Crystal record: USb2 (Pnma)

USb2 was modelled from UAs2 (Pnma) by replacing As by Sb.

Structure relaxed by PBEsol in our DFT code. Also run on that structure: the hybrid HSE06 (our DFT code).

Computing times, on virtual CPUs of a shared AMD EPYC server
Method | k-points | One run
PBEsol (our DFT code) | 5×8×4 | 2 min on 4 CPUs
v2-sregTM (VASP) | 5×8×4 | not given
r2SCAN (VASP) | 5×8×4 | not given
HSE12s (our DFT code) | 5×8×4 | 75 min on 16 CPUs
HSE06 (our DFT code) | 5×8×4 | 54 min on 16 CPUs
One run is the wall time to compute the 12-atom cell from scratch, at fixed geometry with those k-points, plus any analysis of its bands, orbitals and charges, which differs between methods.

In compounds of U, Np and Pu the orbital moment opposes the spin and is usually the larger, so a spin moment doesn't compare with a measured moment. Several 5f metals to which DFT gives moments, such as δ-Pu and UAl2, really have no magnetic order. Spin-orbit coupling is strong in a 5f shell, and a method leaves it out unless its name or settings say otherwise. PBEsol: Without a Hubbard U, the 5f levels lie too near the Fermi level, and PBEsol's volumes for magnetic 5f compounds are typically 4 to 5% below the measured ones. HSE06: A partly filled 5f shell can settle in one of several states, which need not be the lowest, nor the same in every cell. HSE06 tends to make a metal's bands too wide and its moments too large, so a GGA is often nearer to measurement. Bulk USb2 was computed with parallel spins. At its relaxed geometry under PBEsol, the lower of two antiparallel starts ends within 15 meV per magnetic atom, so the true order is left open.

Property | PBEsol | HSE06
Formation energy (eV/atom) | −0.158 | n/a
Spin moment per atom (μB) | 0.70 | 0.69
Volume per atom (Å³) | 26.00 | n/a
Bulk modulus (GPa) | 79 | n/a

It has no band gap in PBEsol, and the states at the Fermi level are mainly U f. It has none in HSE12s or HSE06 either. r2SCAN in the program VASP disagrees on the formation energy, giving −0.544 eV/atom.

A sample of this composition has been made, with a cell that fits P4/nmm (Brubaker et al., 2020).

At 0 K, PBEsol finds no imaginary vibration at the zone centre.

data_USb2
_symmetry_space_group_name_H-M 'Pnma'
_symmetry_Int_Tables_number 62
_cell_length_a 7.418
_cell_length_b 4.166
_cell_length_c 10.096
_cell_angle_alpha 90
_cell_angle_beta 90
_cell_angle_gamma 90
loop_
_atom_site_label
_atom_site_fract_x
_atom_site_fract_y
_atom_site_fract_z
Sb1 0.1229 0.25 0.0523
Sb2 0.0943 0.25 0.6765
U1 0.2084 0.25 0.3551